Crystal record: Sb2Ba2CuO6 (I4/mmm)

Sb2Ba2CuO6 was modelled from Tl2Ba2CuO6 (I4/mmm) by replacing Tl by Sb.

Structure relaxed by PBE in the program Quantum ESPRESSO. Relaxed separately: the machine-learned potential MACE-MPA-0.

Computing times, on virtual CPUs of a shared server
Method | k-points | One run
PBE (Quantum ESPRESSO) | 7×7×7 | 3.8 min on 8 CPUs
r2SCAN (VASP) | 7×7×7 | not given
MACE-MPA-0 | n/a | under 1 s on 1 CPU
One run is the wall time to compute the 11-atom cell from scratch, at fixed geometry with those k-points, plus any analysis of its bands, orbitals and charges, which differs between methods.

A machine-learned potential finds that this structure, once disturbed, distorts and gains at least 247 meV per atom. The density of states is a broadened average over interpolated bands, and can be 20% or more from the value at the Fermi level itself.

data_Sb2Ba2CuO6
_symmetry_space_group_name_H-M 'I4/mmm'
_symmetry_Int_Tables_number 139
_cell_length_a 3.724
_cell_length_b 3.724
_cell_length_c 26.512
_cell_angle_alpha 90
_cell_angle_beta 90
_cell_angle_gamma 90
loop_
_atom_site_label
_atom_site_fract_x
_atom_site_fract_y
_atom_site_fract_z
O1 0 0 0.1872
O2 0 0 0.3848
O3 0 0.5 0
Cu1 0 0 0.5
Ba1 0 0 0.0771
Sb1 0 0 0.3115

Property | Method and value
Formation energy (eV/atom) | PBE gives −1.498, MACE-MPA-0 gives −1.660
Volume per atom (Å³) | PBE gives 16.71, MACE-MPA-0 gives 17.25
Density of states within 0.4 eV of E_F (states/eV per atom) | PBE gives 0.14

It has no band gap in PBE, and the states at the Fermi level are mainly O p and Cu d.

At 0 K, MACE-MPA-0 finds it unstable, with imaginary vibration at the zone centre (down to 318i cm⁻¹).